Relaxed structures: Bi2Sb2Te5Se

One point defect at a time was put into Bi2Sb2Te5Se: Sb vacancy (site 2 of 2); Te vacancy (site 3 of 5); Bi vacancy (next to 2 Se and 4 Te). The perfect cell has 30 atoms. Its lattice was held, and the atoms relaxed.

Bi2Sb2Te5Se (P1), relaxed in PBE:
30
Lattice="8.6923 0.0006 0.0092 -2.1723 11.2923 -0.0092 -4.3351 5.0124 10.6081" pbc="T T T"
Te 2.182 3.76 0.043
Te 6.514 3.769 0.019
Te -0.005 7.533 0.01
Te 4.355 7.524 0.043
Te -2.164 11.288 0.034
Te 2.169 11.297 0.01
Sb -0.004 2.511 2.002
Sb 4.348 2.509 2.048
Sb 2.169 6.275 2.002
Sb 6.521 6.274 2.048
Sb 0.002 10.037 2.039
Sb 4.343 10.039 2.002
Te 0.007 5.009 3.704
Te 4.337 5.022 3.722
Te -2.182 8.786 3.713
Te 2.181 8.773 3.704
Te 4.354 12.537 3.704
Te -0.009 12.55 3.713
Te -2.159 3.76 6.773
Te 0.014 7.524 6.773
Te 2.187 11.289 6.773
Se -2.16 11.29 7.046
Se 2.186 3.762 7.055
Se 4.359 7.526 7.055
Bi -2.197 6.286 8.521
Bi -0.023 10.051 8.521
Bi 2.15 13.815 8.521
Bi 2.216 6.248 8.567
Bi -4.303 10.012 8.558
Bi -2.13 13.776 8.558

A neutral Sb vacancy (site 2 of 2) in Bi2Sb2Te5Se (P1), 30-atom cell, relaxed in PBE:
29
Lattice="8.6923 0.0006 0.0092 -2.1723 11.2923 -0.0092 -4.3351 5.0124 10.6081" pbc="T T T"
Te 6.539 3.791 0.017
Te 4.338 7.501 0.018
Te 0.014 0.089 0.074
Sb 4.311 2.587 1.957
Sb 4.274 10.028 2.046
Sb 0.065 9.987 2.07
Sb -0.075 2.454 2.17
Sb 6.403 6.174 2.201
Te 4.134 5.037 3.523
Te -2.226 8.783 3.724
Te 4.323 12.474 3.708
Te 0.005 12.566 3.69
Te 2.191 8.989 3.815
Te -0.267 4.807 4.211
Te -1.914 3.823 6.239
Te 0.045 7.551 6.73
Te 2.225 11.382 6.768
Se 4.363 7.559 7.026
Se -2.101 11.261 6.997
Se 2.317 3.758 7.087
Bi -2.084 13.825 8.407
Bi -2.184 6.394 8.499
Bi 0.006 9.999 8.519
Bi -4.278 10.086 8.502
Bi 2.254 6.217 8.557
Bi 2.105 13.669 8.886
Te -2.127 8.716 10.522
Te -4.228 12.536 10.599
Te -2.171 16.26 10.55

A neutral Te vacancy (site 3 of 5) in Bi2Sb2Te5Se (P1), 30-atom cell, relaxed in PBE:
29
Lattice="8.6923 0.0006 0.0092 -2.1723 11.2923 -0.0092 -4.3351 5.0124 10.6081" pbc="T T T"
Te 2.225 3.771 0.037
Te 0.028 7.516 0.001
Te 2.185 11.275 0.013
Te 0.005 0.054 0.096
Te 4.308 7.485 0.133
Sb 6.361 6.375 1.863
Sb 0.186 2.698 2.004
Sb 4.427 2.491 2.066
Sb 1.938 5.994 2.126
Sb 0.021 10.006 2.062
Sb 4.304 10.081 2.067
Te 4.288 5.031 3.66
Te 2.14 8.685 3.696
Te -2.204 8.773 3.681
Te 0.024 12.58 3.683
Te 4.428 12.599 3.697
Te -2.203 3.764 6.786
Te 0.028 7.49 6.759
Te 2.223 11.324 6.786
Se -2.13 11.3 7.023
Se 2.211 3.746 7.088
Se 4.374 7.504 7.053
Bi -2.204 6.276 8.514
Bi -4.278 10.015 8.541
Bi 0.06 10.035 8.451
Bi -2.19 13.814 8.46
Bi 2.223 6.243 8.582
Bi 2.105 13.821 8.675
Te 2.209 8.793 10.588

A neutral Bi vacancy (next to 2 Se and 4 Te) in Bi2Sb2Te5Se (P1), 30-atom cell, relaxed in PBE:
29
Lattice="8.6923 0.0006 0.0092 -2.1723 11.2923 -0.0092 -4.3351 5.0124 10.6081" pbc="T T T"
Te 2.228 3.73 0.049
Te -1.973 11.274 0.044
Te 6.534 3.776 0.143
Te 0.025 7.518 0.152
Te 2.215 11.226 0.221
Sb 0.044 2.465 1.961
Sb 2.174 6.279 1.973
Sb 4.222 10.13 1.953
Sb 6.618 6.099 2.061
Sb 0.06 10.05 2.063
Sb 4.335 2.557 2.192
Te 0.071 4.92 3.72
Te 2.315 8.755 3.722
Te 4.374 12.532 3.727
Te 4.372 4.991 3.805
Te 0.014 12.553 3.79
Te -1.955 8.651 4.134
Te -0.326 7.76 6.212
Te -2.187 3.794 6.723
Te 2.222 11.28 6.753
Se 2.151 3.646 7.037
Se 4.212 7.631 7.038
Se -2.195 11.336 7.044
Bi -2.435 6.435 8.285
Bi -0.096 10.096 8.391
Bi 2.063 13.872 8.434
Bi -2.055 13.807 8.532
Bi -4.353 9.962 8.567
Te 0.034 12.471 10.598
